Trigonal Fe3CoPtNi from first principles

The starting structure is that of CoFe (Pm-3m), with 1/3 of the Co replaced by Ni and 1/3 of the Co replaced by Pt in one ordered arrangement.

We optimised the atoms and lattice with plane-wave LDA in our DFT code, keeping the symmetry. For comparison we relaxed it with the machine-learned potential PET-OMat-S.

Computing times, on virtual CPUs of a shared Intel Xeon (Granite Rapids) server
Method | k-points | One run
LDA (our DFT code) | 11×11×7 | 56 s on 8 CPUs
PET-OMat-S | n/a | under 1 s on 1 CPU
One run is the wall time to compute the 6-atom cell from scratch, at fixed geometry with those k-points, plus any analysis of its bands, orbitals and charges, which differs between methods.

The density of states is a broadened average over interpolated bands, and can be 20% or more from the value at the Fermi level itself. Bulk Fe3CoPtNi was computed with parallel spins. At its relaxed geometry under LDA, the lower of two antiparallel starts ends within 15 meV per magnetic atom, so the true order is left open.

The crystal is trigonal (P3m1). Its primitive cell in POSCAR format:
Fe3CoPtNi
1.0
3.9736 0 0
-1.9868 -3.4413 0
0 0 -4.9601
Fe Co Ni Pt
3 1 1 1
Direct
0 0 0.0024
0.3333 0.6667 0.7986
0.6667 0.3333 0.1952
0.6667 0.3333 0.7285
0.3333 0.6667 0.2754
0 0 0.4998

Property | LDA | PET-OMat-S
Formation energy (eV/atom) | −0.011 | −0.058
Spin moment per atom (μB) | 1.63 | n/a
Volume per atom (Å³) | 11.30 | 12.23
Bulk modulus (GPa) | n/a | 175
Density of states at E_F (states/eV per atom) | 1.04 | n/a

It has no band gap in LDA, and the states at the Fermi level are mainly Fe d and Co d. In VASP, LDA gives a density of states at E_F of 1.14 states/eV per atom. Local-orbital revPBE in the program SIESTA disagrees on the density of states at E_F, giving 0.76 states/eV per atom.

At 0 K, PET-OMat-S finds no imaginary vibration in a supercell of 48 atoms.